ScNbP2I2 (Pm)

ScNbP2I2 was modelled from ScNbAs2Br2 (Pm; itself made from TiSe2 by substitution) by replacing As by P, then replacing Br by I.

VASP relaxed the cell in PBE+D3(BJ), with PBE PAW potentials (P, Sc_sv, Nb_sv, I), a 450 eV cutoff, Gaussian smearing of 0.02 eV. That geometry also served for G0W0@PBE (VASP). A copy was also relaxed with the machine-learned potential PET-OMAD-S+D3(BJ).

Computing times, on virtual CPUs of a shared server
Method | k-points | One run
PBE+D3(BJ) (VASP) | 4×7×4 | not given
r2SCAN (GPAW) | 4×7×4 | 4.1 min on 4 CPUs
HSE06 (Quantum ESPRESSO) | 2×4×2 | not given
G0W0@PBE (VASP) | 2×3×2 | not given
PET-OMAD-S+D3(BJ) | n/a | under 1 s on 1 CPU
One run is the wall time to compute the 6-atom cell from scratch, at fixed geometry with those k-points, plus any analysis of its bands, orbitals and charges, which differs between methods.

The G0W0@PBE k-mesh misses a band edge, which was reached by a step of 0.16 eV along the PBE+D3(BJ) bands. Spin-orbit coupling is left out of the properties listed below, though the crystal holds I. The formation energy's elemental references include the I2 molecule and orthorhombic P.

{"space_group": "Pm (No. 6)", "abc_angstrom": [6.327, 3.783, 6.726], "angles": [90, 93.94, 90], "sites": [["Sc", "1a", 0.0113, 0, 0.9695], ["P", "1b", 0.2339, 0.5, 0.8298], ["P", "1a", 0.7736, 0, 0.6391], ["I", "1a", 0.2646, 0, 0.3536], ["I", "1b", 0.7278, 0.5, 0.1503], ["Nb", "1b", 0.9888, 0.5, 0.5576]]}

At 0 K, PBE+D3(BJ) finds no imaginary vibration at the zone centre.

Band gap (eV): PBE+D3(BJ) gives 0.55, G0W0@PBE gives 1.28
Formation energy (eV/atom): PBE+D3(BJ) gives −0.750, PET-OMAD-S+D3(BJ) gives −0.757
Volume per atom (Å³): PBE+D3(BJ) gives 26.77, PET-OMAD-S+D3(BJ) gives 24.61
Bulk modulus (GPa): PBE+D3(BJ) gives 23, PET-OMAD-S+D3(BJ) gives 31

In PBE+D3(BJ) the gap is indirect; the valence edge is mainly P p and I p; the conduction edge is mainly Nb d and Sc d.